Relaxed structures: NaOH

Biaxial strain was applied to NaOH in the (010) plane. Positive strain is tensile. Indices refer to the conventional cell of the ordered crystal (Pbcm). The atoms and the rest of the lattice relaxed, so that the only stress is the imposed one.

NaOH (Pbcm), -0.75% biaxial strain in the (010) plane, relaxed in PBEsol (Quantum ESPRESSO) (doubtful):
{"group": "Pbcm", "cell": {"a": 3.068, "b": 6.052, "c": 6.157}, "sites": [["H", "4d", 0.433, 0.0138, 0.25], ["Na", "4c", 0.1628, 0.75, 0], ["O", "4d", 0.2858, 0.0659, 0.75]]}

NaOH (Pbcm), +0.75% biaxial strain in the (010) plane, relaxed in PBEsol (Quantum ESPRESSO) (doubtful):
{"group": "Pbcm", "cell": {"a": 3.114, "b": 5.952, "c": 6.25}, "sites": [["H", "4d", 0.4433, 0.0184, 0.25], ["Na", "4c", 0.1609, 0.75, 0], ["O", "4d", 0.2885, 0.0705, 0.75]]}

NaOH (Pbcm), +1.5% biaxial strain in the (010) plane, relaxed in PBEsol (Quantum ESPRESSO) (doubtful):
{"group": "Pbcm", "cell": {"a": 3.137, "b": 5.893, "c": 6.297}, "sites": [["H", "4d", 0.4493, 0.0213, 0.25], ["Na", "4c", 0.1604, 0.75, 0], ["O", "4d", 0.291, 0.0738, 0.75]]}

NaOH (Pbcm), +1.5% biaxial strain in the (010) plane, other dimensions held, relaxed in PBEsol (Quantum ESPRESSO):
{"group": "Pbcm", "cell": {"a": 3.137, "b": 5.994, "c": 6.297}, "sites": [["H", "4d", 0.447, 0.0172, 0.25], ["Na", "4c", 0.1595, 0.75, 0], ["O", "4d", 0.2869, 0.0711, 0.75]]}
